Relaxed structures: Cd3S2Se

One point defect at a time was put into Cd3S2Se: S vacancy (site 2 of 2); Se vacancy. The perfect cell has 36 atoms. Its lattice was held, and the atoms relaxed.

Cd3S2Se (P31m), relaxed in PBEsol (Quantum ESPRESSO):
{"group": "P31m", "cell": {"a": 7.254, "c": 6.827}, "sites": [["Cd", "1a", 0, 0, 0.9959], ["Cd", "2b", "1/3", "2/3", 0.0124], ["Cd", "3c", 0, 0.3232, 0.4922], ["S", "1a", 0, 0, 0.6247], ["S", "3c", 0, 0.33, 0.1217], ["Se", "2b", "1/3", "2/3", 0.6255]]}

A neutral S vacancy (site 2 of 2) in Cd3S2Se (P31m), 36-atom cell, relaxed in PBEsol (Quantum ESPRESSO):
{"group": "R3m", "cell": {"a": 12.564, "c": 20.48}, "sites": [["Cd", "3a", 0, 0, 0.0293], ["Cd", "3a", 0, 0, 0.3322], ["Cd", "3a", 0, 0, 0.6586], ["Cd", "9b", 0.1631, 0.0815, 0.8308], ["Cd", "9b", 0.2201, 0.11, 0.4963], ["Cd", "9b", 0.2219, 0.4439, 0.8363], ["Cd", "18c", 0.0024, 0.3343, 0.3349], ["S", "3a", 0, 0, 0.2068], ["S", "3a", 0, 0, 0.5359], ["S", "9b", 0.2164, 0.1082, 0.7064], ["S", "9b", 0.2208, 0.4415, 0.7101], ["S", "9b", 0.2218, 0.1109, 0.3721], ["Se", "18c", 0.0167, 0.3417, 0.5392]]}

A neutral Se vacancy in Cd3S2Se (P31m), 36-atom cell, relaxed in PBEsol (Quantum ESPRESSO):
{"group": "R3", "cell": {"a": 12.564, "c": 20.48}, "sites": [["Cd", "3a", 0, 0, 0.3685], ["Cd", "3a", 0, 0, 0.6709], ["Cd", "3a", 0, 0, 0.996], ["Cd", "9b", 0.0018, 0.6667, 0.6632], ["Cd", "9b", 0.0031, 0.334, 0.6683], ["Cd", "9b", 0.1675, 0.088, 0.165], ["Cd", "9b", 0.2094, 0.7733, 0.4964], ["Cd", "9b", 0.2139, 0.7806, 0.1689], ["S", "9b", 0.0177, 0.6729, 0.8725], ["S", "9b", 0.2187, 0.7772, 0.3721], ["S", "9b", 0.219, 0.1118, 0.0402], ["S", "9b", 0.2191, 0.7794, 0.0428], ["Se", "3a", 0, 0, 0.5397], ["Se", "3a", 0, 0, 0.8685], ["Se", "9b", 0.0164, 0.3393, 0.8725]]}
